Relaxed structures: Mo3Si

In Mo3Si, a fraction x of the Mo atoms was replaced by Cr. Every composition used one cell of 8 atoms with 6 of these sites, and the atoms and the lattice relaxed.

Mo3Si (Pm-3n), relaxed in BEEF-vdW (VASP):
{"group": "Pm-3n", "cell": {"a": 4.911}, "sites": [["Mo", "6c", 0, 0.5, 0.25], ["Si", "2a", 0, 0, 0]]}

Mo3Si (Pm-3n), relaxed in HSE12s+SOC (our DFT code):
{"group": "Pm-3n", "cell": {"a": 4.852}, "sites": [["Mo", "6c", 0, 0.5, 0.25], ["Si", "2a", 0, 0, 0]]}

CrMo2Si (Ama2), relaxed in PBEsol (our DFT code):
{"group": "Ama2", "cell": {"a": 4.81, "b": 6.665, "c": 6.67}, "sites": [["Cr", "4b", 0.25, 0.3753, 0.3764], ["Mo", "4a", 0, 0, 0.4997], ["Mo", "4b", 0.25, 0.1234, 0.1238], ["Si", "4b", 0.25, 0.2428, 0.7501]]}

CrMo2Si (Ama2), relaxed in BEEF-vdW (VASP):
{"group": "Ama2", "cell": {"a": 4.858, "b": 6.737, "c": 6.74}, "sites": [["Cr", "4b", 0.25, 0.3753, 0.3763], ["Mo", "4a", 0, 0, 0.4998], ["Mo", "4b", 0.25, 0.1234, 0.1237], ["Si", "4b", 0.25, 0.2429, 0.7502]]}

CrMo2Si (Ama2), relaxed in HSE06 (our DFT code):
{"group": "Ama2", "cell": {"a": 4.805, "b": 6.662, "c": 6.666}, "sites": [["Cr", "4b", 0.25, 0.3747, 0.3762], ["Mo", "4a", 0, 0, 0.4992], ["Mo", "4b", 0.25, 0.1232, 0.1241], ["Si", "4b", 0.25, 0.2418, 0.7504]]}

CrMo2Si (Ama2), relaxed in HSE12s+SOC (our DFT code):
{"group": "Ama2", "cell": {"a": 4.787, "b": 6.652, "c": 6.657}, "sites": [["Cr", "4b", 0.25, 0.3742, 0.3761], ["Mo", "4a", 0, 0, 0.499], ["Mo", "4b", 0.25, 0.123, 0.1242], ["Si", "4b", 0.25, 0.2412, 0.7508]]}

Cr2MoSi (Ama2), relaxed in r2SCAN (our DFT code):
{"group": "Ama2", "cell": {"a": 4.605, "b": 6.573, "c": 6.574}, "sites": [["Cr", "4a", 0, 0, 0.5013], ["Cr", "4b", 0.25, 0.1262, 0.1248], ["Mo", "4b", 0.25, 0.3734, 0.373], ["Si", "4b", 0.25, 0.2602, 0.7509]]}

Cr2MoSi (Ama2), relaxed in PBEsol (our DFT code):
{"group": "Ama2", "cell": {"a": 4.586, "b": 6.546, "c": 6.55}, "sites": [["Cr", "4a", 0, 0, 0.5012], ["Cr", "4b", 0.25, 0.1261, 0.1247], ["Mo", "4b", 0.25, 0.3735, 0.3732], ["Si", "4b", 0.25, 0.2601, 0.7508]]}

Cr2MoSi (Ama2), relaxed in LDA (VASP):
{"group": "Ama2", "cell": {"a": 4.558, "b": 6.505, "c": 6.511}, "sites": [["Cr", "4a", 0, 0, 0.5014], ["Cr", "4b", 0.25, 0.126, 0.1245], ["Mo", "4b", 0.25, 0.3734, 0.3731], ["Si", "4b", 0.25, 0.2609, 0.751]]}

Cr2MoSi (Ama2), relaxed in BEEF-vdW (VASP):
{"group": "Ama2", "cell": {"a": 4.632, "b": 6.616, "c": 6.62}, "sites": [["Cr", "4a", 0, 0, 0.5012], ["Cr", "4b", 0.25, 0.126, 0.1248], ["Mo", "4b", 0.25, 0.3735, 0.3732], ["Si", "4b", 0.25, 0.26, 0.7508]]}

Cr2MoSi (Ama2), relaxed in HSE06 (our DFT code):
{"group": "Ama2", "cell": {"a": 4.571, "b": 6.541, "c": 6.538}, "sites": [["Cr", "4a", 0, 0, 0.5024], ["Cr", "4b", 0.25, 0.1264, 0.124], ["Mo", "4b", 0.25, 0.3738, 0.3724], ["Si", "4b", 0.25, 0.262, 0.7512]]}

Cr2MoSi (Ama2), relaxed in HSE12s+SOC (our DFT code):
{"group": "Ama2", "cell": {"a": 4.559, "b": 6.524, "c": 6.515}, "sites": [["Cr", "4a", 0, 0, 0.5028], ["Cr", "4b", 0.25, 0.1264, 0.1235], ["Mo", "4b", 0.25, 0.3741, 0.3721], ["Si", "4b", 0.25, 0.263, 0.7516]]}

Cr5MoSi2 (P-4m2), relaxed in PBEsol (our DFT code):
{"group": "P-4m2", "cell": {"a": 4.523, "c": 4.587}, "sites": [["Cr", "1c", 0.5, 0.5, 0.5], ["Cr", "4j", 0, 0.2459, 0.7515], ["Mo", "1b", 0.5, 0.5, 0], ["Si", "2g", 0, 0.5, 0.2619]]}

Cr5MoSi2 (P-4m2), relaxed in BEEF-vdW (VASP):
{"group": "P-4m2", "cell": {"a": 4.569, "c": 4.637}, "sites": [["Cr", "1c", 0.5, 0.5, 0.5], ["Cr", "4j", 0, 0.2463, 0.7514], ["Mo", "1b", 0.5, 0.5, 0], ["Si", "2g", 0, 0.5, 0.2619]]}

Cr5MoSi2 (P-4m2), relaxed in HSE06 (our DFT code):
{"group": "P-4m2", "cell": {"a": 4.506, "c": 4.581}, "sites": [["Cr", "1c", 0.5, 0.5, 0.5], ["Cr", "4j", 0, 0.2471, 0.7531], ["Mo", "1b", 0.5, 0.5, 0], ["Si", "2g", 0, 0.5, 0.2645]]}

Cr5MoSi2 (P-4m2), relaxed in HSE12s+SOC (our DFT code):
{"group": "P-4m2", "cell": {"a": 4.489, "c": 4.567}, "sites": [["Cr", "1c", 0.5, 0.5, 0.5], ["Cr", "4j", 0, 0.2466, 0.754], ["Mo", "1b", 0.5, 0.5, 0], ["Si", "2g", 0, 0.5, 0.266]]}

Cr3Si (Pm-3n), relaxed in BEEF-vdW (VASP):
{"group": "Pm-3n", "cell": {"a": 4.512}, "sites": [["Cr", "6c", 0, 0.5, 0.25], ["Si", "2a", 0, 0, 0]]}

Cr3Si (Pm-3n), relaxed in HSE12s+SOC (our DFT code):
{"group": "Pm-3n", "cell": {"a": 4.428}, "sites": [["Cr", "6c", 0, 0.5, 0.25], ["Si", "2a", 0, 0, 0]]}
